Relaxed structures: PbHfO3

Hydrostatic pressure was applied to PbHfO3. The atoms and the lattice relaxed at each pressure.

PbHfO3 (R3m), relaxed in LDA (ABINIT):
{"group": "R3m", "cell": {"a": 5.751, "c": 7.134}, "sites": [["Hf", "3a", 0, 0, 0.4515], ["O", "9b", 0.0156, 0.5078, 0.9231], ["Pb", "3a", 0, 0, 0.9962]]}

PbHfO3 (R3m), relaxed in MS-B86bl (VASP):
{"group": "R3m", "cell": {"a": 5.863, "c": 7.298}, "sites": [["Hf", "3a", 0, 0, 0.4506], ["O", "9b", 0.0138, 0.5069, 0.9216], ["Pb", "3a", 0, 0, 0.0014]]}

PbHfO3 (R3m), relaxed in SCAN (VASP):
{"group": "R3m", "cell": {"a": 5.817, "c": 7.217}, "sites": [["Hf", "3a", 0, 0, 0.4521], ["O", "9b", 0.0144, 0.5072, 0.9217], ["Pb", "3a", 0, 0, 0.9997]]}

PbHfO3 (R3m), relaxed in optB88-vdW (SIESTA):
{"group": "R3m", "cell": {"a": 5.876, "c": 7.283}, "sites": [["Hf", "3a", 0, 0, 0.4499], ["O", "9b", 0.0116, 0.5058, 0.9271], ["Pb", "3a", 0, 0, 0.9859]]}

PbHfO3 (R3m), at 5 GPa, relaxed in HSE06 (VASP) (doubtful: two programs disagree under PBEsol):
{"group": "R3m", "cell": {"a": 5.779, "c": 7.144}, "sites": [["Hf", "3a", 0, 0, 0.4513], ["O", "9b", 0.0159, 0.508, 0.9229], ["Pb", "3a", 0, 0, 0.9971]]}

PbHfO3 (R3m), at 5 GPa, relaxed in PBEsol (VASP) (doubtful: two programs disagree under PBEsol):
{"group": "R3m", "cell": {"a": 5.763, "c": 7.123}, "sites": [["Hf", "3a", 0, 0, 0.4517], ["O", "9b", 0.016, 0.508, 0.9241], ["Pb", "3a", 0, 0, 0.993]]}

PbHfO3 (R3m), at 5 GPa, relaxed in r2SCAN (VASP) (doubtful: two programs disagree under PBEsol):
{"group": "R3m", "cell": {"a": 5.782, "c": 7.143}, "sites": [["Hf", "3a", 0, 0, 0.4515], ["O", "9b", 0.0153, 0.5077, 0.9239], ["Pb", "3a", 0, 0, 0.9938]]}

PbHfO3 (R3m), at 5 GPa, relaxed in MS-B86bl (VASP):
{"group": "R3m", "cell": {"a": 5.806, "c": 7.189}, "sites": [["Hf", "3a", 0, 0, 0.4513], ["O", "9b", 0.0146, 0.5073, 0.9235], ["Pb", "3a", 0, 0, 0.9953]]}

PbHfO3 (R3m), at 5 GPa, relaxed in SCAN (VASP):
{"group": "R3m", "cell": {"a": 5.767, "c": 7.123}, "sites": [["Hf", "3a", 0, 0, 0.4525], ["O", "9b", 0.0151, 0.5076, 0.9233], ["Pb", "3a", 0, 0, 0.9947]]}

PbHfO3 (R3m), at 5 GPa, relaxed in optB88-vdW (SIESTA):
{"group": "R3m", "cell": {"a": 5.821, "c": 7.187}, "sites": [["Hf", "3a", 0, 0, 0.4505], ["O", "9b", 0.0119, 0.5059, 0.9287], ["Pb", "3a", 0, 0, 0.9803]]}

PbHfO3 (R3m), at 10 GPa, relaxed in HSE06 (VASP) (doubtful: two programs disagree under PBEsol):
{"group": "R3m", "cell": {"a": 5.734, "c": 7.06}, "sites": [["Hf", "3a", 0, 0, 0.4522], ["O", "9b", 0.0165, 0.5083, 0.9241], ["Pb", "3a", 0, 0, 0.9926]]}

PbHfO3 (R3m), at 10 GPa, relaxed in PBEsol (VASP) (doubtful: two programs disagree under PBEsol):
{"group": "R3m", "cell": {"a": 5.718, "c": 7.037}, "sites": [["Hf", "3a", 0, 0, 0.4531], ["O", "9b", 0.0169, 0.5085, 0.9251], ["Pb", "3a", 0, 0, 0.9886]]}

PbHfO3 (R3m), at 10 GPa, relaxed in r2SCAN (VASP) (doubtful: two programs disagree under PBEsol):
{"group": "R3m", "cell": {"a": 5.737, "c": 7.062}, "sites": [["Hf", "3a", 0, 0, 0.4525], ["O", "9b", 0.016, 0.508, 0.925], ["Pb", "3a", 0, 0, 0.9894]]}

PbHfO3 (R3m), at 10 GPa, relaxed in MS-B86bl (VASP):
{"group": "R3m", "cell": {"a": 5.758, "c": 7.1}, "sites": [["Hf", "3a", 0, 0, 0.4522], ["O", "9b", 0.0154, 0.5077, 0.9247], ["Pb", "3a", 0, 0, 0.9905]]}

PbHfO3 (R3m), at 10 GPa, relaxed in SCAN (VASP):
{"group": "R3m", "cell": {"a": 5.723, "c": 7.038}, "sites": [["Hf", "3a", 0, 0, 0.4535], ["O", "9b", 0.0158, 0.5079, 0.9248], ["Pb", "3a", 0, 0, 0.9892]]}

PbHfO3 (R3m), at 10 GPa, relaxed in optB88-vdW (SIESTA):
{"group": "R3m", "cell": {"a": 5.775, "c": 7.106}, "sites": [["Hf", "3a", 0, 0, 0.4509], ["O", "9b", 0.0118, 0.5059, 0.9303], ["Pb", "3a", 0, 0, 0.9751]]}

PbHfO3 (R3m), at 15 GPa, relaxed in HSE06 (VASP) (doubtful: two programs disagree under PBEsol):
{"group": "R3m", "cell": {"a": 5.694, "c": 6.986}, "sites": [["Hf", "3a", 0, 0, 0.4534], ["O", "9b", 0.0173, 0.5086, 0.9249], ["Pb", "3a", 0, 0, 0.9889]]}

PbHfO3 (R3m), at 15 GPa, relaxed in PBEsol (VASP) (doubtful: two programs disagree under PBEsol):
{"group": "R3m", "cell": {"a": 5.679, "c": 6.96}, "sites": [["Hf", "3a", 0, 0, 0.4547], ["O", "9b", 0.018, 0.509, 0.9258], ["Pb", "3a", 0, 0, 0.9849]]}

PbHfO3 (R3m), at 15 GPa, relaxed in r2SCAN (VASP) (doubtful: two programs disagree under PBEsol):
{"group": "R3m", "cell": {"a": 5.698, "c": 6.989}, "sites": [["Hf", "3a", 0, 0, 0.4536], ["O", "9b", 0.0167, 0.5084, 0.9259], ["Pb", "3a", 0, 0, 0.9858]]}

PbHfO3 (R3m), at 15 GPa, relaxed in LDA (ABINIT):
{"group": "R3m", "cell": {"a": 5.627, "c": 6.888}, "sites": [["Hf", "3a", 0, 0, 0.4559], ["O", "9b", 0.0187, 0.5093, 0.9258], ["Pb", "3a", 0, 0, 0.9837]]}

PbHfO3 (R3m), at 15 GPa, relaxed in MS-B86bl (VASP):
{"group": "R3m", "cell": {"a": 5.716, "c": 7.022}, "sites": [["Hf", "3a", 0, 0, 0.4534], ["O", "9b", 0.0163, 0.5081, 0.9256], ["Pb", "3a", 0, 0, 0.9867]]}

PbHfO3 (R3m), at 15 GPa, relaxed in SCAN (VASP):
{"group": "R3m", "cell": {"a": 5.685, "c": 6.964}, "sites": [["Hf", "3a", 0, 0, 0.4548], ["O", "9b", 0.0169, 0.5084, 0.9254], ["Pb", "3a", 0, 0, 0.986]]}

PbHfO3 (R3m), at 15 GPa, relaxed in optB88-vdW (SIESTA):
{"group": "R3m", "cell": {"a": 5.733, "c": 7.039}, "sites": [["Hf", "3a", 0, 0, 0.4515], ["O", "9b", 0.012, 0.506, 0.9315], ["Pb", "3a", 0, 0, 0.9711]]}
